Relaxed structures: TiTaC2

The amount of Mo in TiTaC2 was varied, by putting it in place of one Ti atom (site 2 of 3) in cells of 48 and 16 atoms. In each cell the atoms and the lattice relaxed.

TiTaC2 (R-3m), relaxed in r2SCAN:
{"group": "R-3m", "cell": {"a": 3.117, "c": 60.8}, "sites": [["C", "6c", 0, 0, 0.0614], ["C", "6c", 0, 0, 0.1872], ["C", "6c", 0, 0, 0.3129], ["C", "6c", 0, 0, 0.437], ["Ta", "6c", 0, 0, 0.1252], ["Ta", "6c", 0, 0, 0.2511], ["Ti", "3a", 0, 0, 0], ["Ti", "3b", 0, 0, 0.5], ["Ti", "6c", 0, 0, 0.3736]]}

TiTaC2 (R-3m), relaxed in HSE06:
{"group": "R-3m", "cell": {"a": 3.104, "c": 60.506}, "sites": [["C", "6c", 0, 0, 0.0612], ["C", "6c", 0, 0, 0.1871], ["C", "6c", 0, 0, 0.3129], ["C", "6c", 0, 0, 0.437], ["Ta", "6c", 0, 0, 0.1252], ["Ta", "6c", 0, 0, 0.2511], ["Ti", "3a", 0, 0, 0], ["Ti", "3b", 0, 0, 0.5], ["Ti", "6c", 0, 0, 0.3737]]}

TiTaC2 (R-3m), relaxed in HSE12s:
{"group": "R-3m", "cell": {"a": 3.099, "c": 60.424}, "sites": [["C", "6c", 0, 0, 0.0612], ["C", "6c", 0, 0, 0.187], ["C", "6c", 0, 0, 0.3129], ["C", "6c", 0, 0, 0.437], ["Ta", "6c", 0, 0, 0.1251], ["Ta", "6c", 0, 0, 0.251], ["Ti", "3a", 0, 0, 0], ["Ti", "3b", 0, 0, 0.5], ["Ti", "6c", 0, 0, 0.3737]]}

Mo substituting for Ti (site 2 of 3) in TiTaC2 (R-3m), 8.33% Mo, relaxed in r2SCAN:
{"group": "C2/m", "cell": {"a": 5.396, "b": 9.345, "c": 20.349, "beta": 95.07}, "sites": [["C", "4i", 0.0613, 0, 0.1839], ["C", "4i", 0.0629, 0.5, 0.6892], ["C", "4i", 0.1857, 0.5, 0.0611], ["C", "4i", 0.1872, 0, 0.5616], ["C", "8j", 0.0613, 0.3333, 0.1839], ["C", "8j", 0.0631, 0.1667, 0.6892], ["C", "8j", 0.1872, 0.3333, 0.5617], ["C", "8j", 0.1877, 0.1674, 0.0611], ["Mo", "2a", 0, 0, 0], ["Ta", "4i", 0.1249, 0, 0.3752], ["Ta", "4i", 0.2482, 0.5, 0.2466], ["Ta", "8j", 0.1253, 0.3333, 0.3755], ["Ta", "8j", 0.2491, 0.1671, 0.2465], ["Ti", "2d", 0, 0.5, 0.5], ["Ti", "4g", 0, 0.3333, 0], ["Ti", "4h", 0, 0.1664, 0.5], ["Ti", "4i", 0.1238, 0.5, 0.8792], ["Ti", "8j", 0.1276, 0.1679, 0.8792]]}

Mo substituting for Ti (site 2 of 3) in TiTaC2 (R-3m), 8.33% Mo, relaxed in PBEsol:
{"group": "C2/m", "cell": {"a": 5.362, "b": 9.288, "c": 20.211, "beta": 95.07}, "sites": [["C", "4i", 0.061, 0, 0.183], ["C", "4i", 0.063, 0.5, 0.6893], ["C", "4i", 0.1857, 0.5, 0.0609], ["C", "4i", 0.1871, 0, 0.5613], ["C", "8j", 0.061, 0.3333, 0.1832], ["C", "8j", 0.0632, 0.1667, 0.6893], ["C", "8j", 0.1872, 0.3333, 0.5614], ["C", "8j", 0.1875, 0.1673, 0.0608], ["Mo", "2a", 0, 0, 0], ["Ta", "4i", 0.125, 0, 0.3753], ["Ta", "4i", 0.2483, 0.5, 0.2462], ["Ta", "8j", 0.1252, 0.3333, 0.3755], ["Ta", "8j", 0.2489, 0.167, 0.2462], ["Ti", "2d", 0, 0.5, 0.5], ["Ti", "4g", 0, 0.3333, 0], ["Ti", "4h", 0, 0.1666, 0.5], ["Ti", "4i", 0.1242, 0.5, 0.8793], ["Ti", "8j", 0.1276, 0.1678, 0.8793]]}

Mo substituting for Ti (site 2 of 3) in TiTaC2 (R-3m), 8.33% Mo, relaxed in HSE06:
{"group": "C2/m", "cell": {"a": 5.372, "b": 9.304, "c": 20.26, "beta": 95.07}, "sites": [["C", "4i", 0.0611, 0, 0.1833], ["C", "4i", 0.0629, 0.5, 0.6894], ["C", "4i", 0.1855, 0.5, 0.061], ["C", "4i", 0.1871, 0, 0.5612], ["C", "8j", 0.0611, 0.3333, 0.1833], ["C", "8j", 0.0632, 0.1667, 0.6894], ["C", "8j", 0.1871, 0.3333, 0.5613], ["C", "8j", 0.1878, 0.1675, 0.061], ["Mo", "2a", 0, 0, 0], ["Ta", "4i", 0.1247, 0, 0.3748], ["Ta", "4i", 0.2479, 0.5, 0.2465], ["Ta", "8j", 0.1253, 0.3333, 0.3753], ["Ta", "8j", 0.2492, 0.1672, 0.2465], ["Ti", "2d", 0, 0.5, 0.5], ["Ti", "4g", 0, 0.3334, 0], ["Ti", "4h", 0, 0.1663, 0.5], ["Ti", "4i", 0.1237, 0.5, 0.8795], ["Ti", "8j", 0.1277, 0.168, 0.8796]]}

Mo substituting for Ti (site 2 of 3) in TiTaC2 (R-3m), 25% Mo, relaxed in r2SCAN:
16
Lattice="-3.114 0 0 1.557 -2.6968 0 1.557 0.8989 20.2974" pbc="T T T"
Mo 0 0 0
C 0 -1.798 1.253
Ti -1.557 -0.899 2.463
C 0 0 3.733
Ta 0 -1.798 5.026
C -1.557 -0.899 6.314
Ta 0 0 7.618
C 0 -1.798 8.899
Ti 1.557 -0.899 10.149
C 0 0 11.399
Ta 0 -1.798 12.68
C 1.557 -0.899 13.983
Ta 0 0 15.272
C 0 -1.798 16.564
Ti 1.557 -0.899 17.834
C 0 0 19.044

Mo substituting for Ti (site 2 of 3) in TiTaC2 (R-3m), 25% Mo, relaxed in PBEsol:
16
Lattice="-3.0947 0 0 1.5473 -2.68 0 1.5473 0.8933 20.1712" pbc="T T T"
Mo 0 0 0
C 0 -1.787 1.242
Ti -1.547 -0.893 2.448
C 0 0 3.696
Ta 0 -1.787 4.987
C -1.547 -0.893 6.273
Ta 0 0 7.571
C 0 -1.787 8.85
Ti 1.547 -0.893 10.086
C 0 0 11.321
Ta 0 -1.787 12.6
C 1.547 -0.893 13.898
Ta 0 0 15.184
C 0 -1.787 16.475
Ti 1.547 -0.893 17.723
C 0 0 18.929

Mo substituting for Ti (site 2 of 3) in TiTaC2 (R-3m), 25% Mo, relaxed in HSE06:
16
Lattice="-3.1007 0 0 1.5503 -2.6853 0 1.5503 0.8951 20.1901" pbc="T T T"
Mo 0 0 0
C 0 -1.79 1.248
Ti -1.55 -0.895 2.436
C 0 0 3.697
Ta 0 -1.79 4.996
C -1.55 -0.895 6.275
Ta 0 0 7.567
C 0 -1.79 8.861
Ti 1.55 -0.895 10.095
C 0 0 11.329
Ta 0 -1.79 12.623
C 1.55 -0.895 13.915
Ta 0 0 15.194
C 0 -1.79 16.493
Ti 1.55 -0.895 17.754
C 0 0 18.942

Mo substituting for Ti (site 2 of 3) in TiTaC2 (R-3m), 25% Mo, relaxed in HSE12s:
16
Lattice="-3.095 0 0 1.5475 -2.6803 0 1.5475 0.8934 20.1625" pbc="T T T"
Mo 0 0 0
C 0 -1.787 1.246
Ti -1.547 -0.893 2.431
C 0 0 3.689
Ta 0 -1.787 4.989
C -1.547 -0.893 6.266
Ta 0 0 7.555
C 0 -1.787 8.85
Ti 1.547 -0.893 10.081
C 0 0 11.312
Ta 0 -1.787 12.607
C 1.547 -0.893 13.897
Ta 0 0 15.174
C 0 -1.787 16.473
Ti 1.547 -0.893 17.732
C 0 0 18.916
